Relaxed structures: In2Ga4AsSb5

One point defect at a time was put into In2Ga4AsSb5: Ga vacancy (site 2 of 4); Ga vacancy (site 3 of 4); Sb vacancy (site 2 of 5). The perfect cell has 24 atoms. Its lattice was held, and the atoms relaxed.

A neutral Ga vacancy (site 2 of 4) in In2Ga4AsSb5 (Pm), 24-atom cell, relaxed in r2SCAN:
23
Lattice="-7.5885 4.387 -0.0011 7.5885 4.387 0.0011 -0.0015 -4.387 -10.7842" pbc="T T T"
Sb -1.251 -2.192 -9.762
Sb 2.569 0 -9.75
Sb -1.251 2.192 -9.762
Sb -5.102 0 -9.747
Ga 2.509 0 -7.064
Ga 6.259 2.131 -7.081
Ga -1.33 2.256 -7.082
Ga 2.494 4.387 -7.07
Sb -2.527 0 -6.264
Sb -6.387 2.192 -6.217
Sb 1.201 2.195 -6.216
Sb -2.61 4.387 -5.994
Ga -2.451 0 -3.568
Ga 1.227 2.264 -3.515
Ga 1.227 6.509 -3.515
Sb 3.891 2.043 -2.972
Sb -3.697 2.344 -2.973
As 0.022 0 -2.874
As -0.016 4.387 -2.848
In -0.027 0 -0.218
In -3.781 2.231 -0.159
In 3.808 2.156 -0.158
In 0.04 4.387 -0.213

A neutral Ga vacancy (site 2 of 4) in In2Ga4AsSb5 (Pm), 24-atom cell, relaxed in PBEsol:
23
Lattice="-7.5537 4.3703 -0.0058 7.5537 4.3703 0.0058 -0.0083 -4.3703 -10.731" pbc="T T T"
Sb -1.252 -2.182 -9.705
Sb -5.088 0 -9.704
Sb 2.566 0 -9.712
Sb -1.252 2.182 -9.705
Ga 2.53 0 -7.022
Ga 6.215 2.104 -7.025
Ga -1.339 2.267 -7.031
Ga 2.474 4.37 -7.025
Sb -2.521 0 -6.228
Sb -6.36 2.193 -6.189
Sb 1.193 2.177 -6.183
Sb -2.596 4.37 -5.842
Ga -2.467 0 -3.533
Ga 1.223 2.261 -3.482
Ga 1.223 6.48 -3.482
Sb 3.895 1.971 -2.997
Sb -3.659 2.399 -3.003
As 0.015 0 -2.882
As -0.079 4.37 -2.869
In -0.032 0 -0.235
In 3.796 2.139 -0.185
In -3.757 2.231 -0.191
In 0.044 4.37 -0.227

A neutral Ga vacancy (site 3 of 4) in In2Ga4AsSb5 (Pm), 24-atom cell, relaxed in r2SCAN:
23
Lattice="-7.5885 4.387 -0.0011 7.5885 4.387 0.0011 -0.0015 -4.387 -10.7842" pbc="T T T"
In 3.495 -1.727 -10.776
In 3.495 1.727 -10.776
Sb -1.339 -2.134 -10.017
Sb -4.981 0 -9.952
Sb -1.339 2.134 -10.017
Sb 2.585 0 -7.596
Ga -1.26 -2.177 -7.374
Ga -1.26 2.177 -7.374
Ga -5.035 0 -7.302
Sb -2.495 0 -6.408
Sb -6.362 2.149 -6.347
Sb 1.227 2.238 -6.346
Sb -2.414 4.387 -6.308
Ga -2.42 0 -3.737
Ga -6.392 2.225 -3.662
Ga 1.196 2.162 -3.66
Ga -2.427 4.387 -3.557
As -0.006 0 -2.893
As 0.043 4.387 -2.945
Sb -3.788 2.159 -2.846
Sb 3.8 2.228 -2.844
In 0.003 0 -0.165
In 0.373 4.387 -0.221

A neutral Ga vacancy (site 3 of 4) in In2Ga4AsSb5 (Pm), 24-atom cell, relaxed in PBEsol:
23
Lattice="-7.5537 4.3703 -0.0058 7.5537 4.3703 0.0058 -0.0083 -4.3703 -10.731" pbc="T T T"
In 3.429 -1.681 -10.678
In 3.429 1.681 -10.678
Sb -1.363 -2.11 -9.982
Sb -1.363 2.11 -9.982
Sb -4.947 0 -9.918
Sb 2.592 0 -7.649
Ga -1.253 -2.17 -7.341
Ga -5.016 0 -7.272
Ga -1.253 2.17 -7.341
Sb -2.487 0 -6.378
Sb -6.322 2.156 -6.341
Sb 1.232 2.214 -6.335
Sb -2.409 4.37 -6.279
Ga -2.408 0 -3.711
Ga -6.357 2.226 -3.651
Ga 1.196 2.144 -3.646
Ga -2.425 4.37 -3.518
As 0.049 4.37 -2.95
As -0.006 0 -2.867
Sb -3.774 2.143 -2.804
Sb 3.78 2.227 -2.798
In 0.408 4.37 -0.218
In -0.002 0 -0.144

A neutral Sb vacancy (site 2 of 5) in In2Ga4AsSb5 (Pm), 24-atom cell, relaxed in r2SCAN:
23
Lattice="-7.5885 4.387 -0.0011 7.5885 4.387 0.0011 -0.0015 -4.387 -10.7842" pbc="T T T"
Sb 2.511 0 -9.878
Sb -5.139 0 -9.743
Sb -1.247 -2.217 -9.641
Sb -1.247 2.217 -9.641
Ga 2.023 0 -7.306
Ga 2.578 4.387 -7.092
Ga 6.228 2.014 -6.925
Ga -1.36 2.373 -6.926
Sb -2.478 0 -6.248
Sb -6.356 2.143 -6.191
Sb 1.233 2.244 -6.19
Ga -2.223 4.387 -4.1
Ga -2.44 0 -3.581
Ga 1.271 2.188 -3.51
Ga 1.271 6.586 -3.51
Sb 3.919 2.098 -2.88
Sb -3.67 2.289 -2.882
As 0.055 4.387 -2.871
As 0.021 0 -2.823
In -0.077 0 -0.163
In -0.089 4.387 -0.153
In -3.735 2.268 -0.046
In -3.735 6.506 -0.046

A neutral Sb vacancy (site 2 of 5) in In2Ga4AsSb5 (Pm), 24-atom cell, relaxed in PBEsol:
23
Lattice="-7.5537 4.3703 -0.0058 7.5537 4.3703 0.0058 -0.0083 -4.3703 -10.731" pbc="T T T"
Sb 2.48 0 -9.904
Sb -5.137 0 -9.695
Sb -1.244 -2.221 -9.491
Sb -1.244 2.221 -9.491
Ga 1.91 0 -7.329
Ga -4.952 0 -7.041
Ga 6.117 1.853 -6.729
Ga -1.437 2.517 -6.734
Sb -2.411 0 -6.247
Sb -6.346 2.118 -6.167
Sb 1.208 2.252 -6.161
Ga -2.146 4.37 -4.27
Ga -2.435 0 -3.588
Ga 1.295 2.171 -3.483
Ga 1.295 6.57 -3.483
Sb 3.947 2.047 -2.902
Sb -3.607 2.323 -2.907
As 0.06 4.37 -2.882
As 0.022 0 -2.818
In -0.119 0 -0.171
In -0.15 4.37 -0.165
In -3.679 2.279 -0.074
In -3.679 6.461 -0.074
